Relaxed structures: HfTaNb

In HfTaNb, a fraction x of the Ta atoms was replaced by Mo. Every composition used one cell of 12 atoms with 4 of these sites, and the atoms and the lattice relaxed.

HfTaNb (P4/nmm), relaxed in r2SCAN (VASP):
{"group": "P4/nmm", "origin": 2, "cell": {"a": 3.327, "c": 10.524}, "sites": [["Hf", "2c", 0.25, 0.25, 0.0998], ["Nb", "2c", 0.25, 0.25, 0.4221], ["Ta", "2c", 0.25, 0.25, 0.7284]]}

HfTaNb (P4/nmm), relaxed in PBEsol (VASP):
{"group": "P4/nmm", "origin": 2, "cell": {"a": 3.297, "c": 10.393}, "sites": [["Hf", "2c", 0.25, 0.25, 0.9012], ["Nb", "2c", 0.25, 0.25, 0.5787], ["Ta", "2c", 0.25, 0.25, 0.27]]}

Hf4Ta3MoNb4 (I4mm), relaxed in PBEsol (VASP):
{"group": "I4mm", "cell": {"a": 4.66, "c": 20.518}, "sites": [["Hf", "2a", 0, 0, 0.2987], ["Hf", "2a", 0, 0, 0.7977], ["Hf", "4b", 0, 0.5, 0.1981], ["Mo", "2a", 0, 0, 0.1172], ["Nb", "2a", 0, 0, 0.4618], ["Nb", "2a", 0, 0, 0.9596], ["Nb", "4b", 0, 0.5, 0.0417], ["Ta", "2a", 0, 0, 0.6149], ["Ta", "4b", 0, 0.5, 0.3852]]}

Hf2TaMoNb2 (Imma), relaxed in PBEsol (VASP):
{"group": "Imma", "cell": {"a": 4.643, "b": 4.648, "c": 20.373}, "sites": [["Hf", "4e", 0, 0.25, 0.1988], ["Hf", "4e", 0, 0.25, 0.6997], ["Mo", "4e", 0, 0.25, 0.3837], ["Nb", "4e", 0, 0.25, 0.0409], ["Nb", "4e", 0, 0.25, 0.5424], ["Ta", "4e", 0, 0.25, 0.885]]}

Hf4TaMo3Nb4 (I4mm), relaxed in PBEsol (VASP):
{"group": "I4mm", "cell": {"a": 4.611, "c": 20.404}, "sites": [["Hf", "2a", 0, 0, 0.3034], ["Hf", "2a", 0, 0, 0.8028], ["Hf", "4b", 0, 0.5, 0.2001], ["Mo", "2a", 0, 0, 0.1159], ["Mo", "4b", 0, 0.5, 0.3828], ["Nb", "2a", 0, 0, 0.4573], ["Nb", "2a", 0, 0, 0.9562], ["Nb", "4b", 0, 0.5, 0.0417], ["Ta", "2a", 0, 0, 0.6152]]}

HfMoNb (P4/nmm), relaxed in PBEsol (VASP):
{"group": "P4/nmm", "origin": 2, "cell": {"a": 3.244, "c": 10.168}, "sites": [["Hf", "2c", 0.25, 0.25, 0.8953], ["Mo", "2c", 0.25, 0.25, 0.2659], ["Nb", "2c", 0.25, 0.25, 0.5864]]}
